La2Cl3Br3 (P-6)

The starting structure is that of LaCl3 (P6_3/m), with half of the Cl replaced by Br in one ordered arrangement.

PBEsol: plane-wave DFT (VASP), gave the structure
HSE06: hybrid DFT (PySCF), at the PBEsol geometry
PET-MAD-S 1.6: machine-learned potential, relaxed for itself

Computing times, on virtual CPUs of a shared server
Method | k-points | One run
PBEsol (VASP) | 4×4×6 | not given
HSE06 (PySCF) | 2×2×3 | 15 min on 1 CPU
PET-MAD-S 1.6 | n/a | under 1 s on 1 CPU
One run is the wall time to compute the 8-atom cell from scratch, at fixed geometry with those k-points, plus any analysis of its bands, orbitals and charges, which differs between methods.

The formation energy's elemental references include the Br2 molecule.

Property | PBEsol | HSE06 | PET-MAD-S 1.6
Band gap (eV) | 3.56 | 5.04 | n/a
Formation energy (eV/atom) | −2.350 | n/a | −2.630
Volume per atom (Å³) | 27.78 | n/a | 29.01
Bulk modulus (GPa) | 34 | n/a | 33
Shear modulus (GPa) | 18 | n/a | 17
Highest TO phonon at Γ (cm⁻¹) | 231 | n/a | 235

In PBEsol the gap is direct; the valence edge is mainly Br p and Cl p. rSCAN in the program GPAW has no result, as it didn't converge within the allowed steps.

At 0 K, PBEsol finds no imaginary vibration at the zone centre.

The crystal is hexagonal (P-6). Its primitive cell in POSCAR format:
La2Cl3Br3
1.0
7.6547 0 0
-3.8274 6.6292 0
0 0 4.3796
Cl Br La
3 3 2
Direct
0.5918 0.6777 0.5
0.0859 0.4082 0.5
0.3223 0.9141 0.5
0.9147 0.6354 0
0.3646 0.2793 0
0.7207 0.0853 0
0.6667 0.3333 0.5
0.3333 0.6667 0